Relaxed structures: HgZnS2

In HgZnS2, every S atom was replaced by Se or Te. Each began in the structure of HgZnS2, and the atoms and the lattice relaxed within its symmetry.

HgZnTe2 (P63mc), relaxed in PBE (VASP):
{"group": "P6_3mc", "cell": {"a": 4.533, "c": 14.884}, "sites": [["Hg", "2b", "1/3", "2/3", 0.2527], ["Te", "2a", 0, 0, 0.1785], ["Te", "2b", "1/3", "2/3", 0.4448], ["Zn", "2a", 0, 0, 0.499]]}

HgZnSe2 (P63mc), held on the lattice of HgZnS2, relaxed in PBE (VASP):
{"group": "P6_3mc", "cell": {"a": 4.028, "c": 13.328}, "sites": [["Hg", "2b", "1/3", "2/3", 0.2565], ["Se", "2a", 0, 0, 0.174], ["Se", "2b", "1/3", "2/3", 0.448], ["Zn", "2a", 0, 0, 0.4964]]}
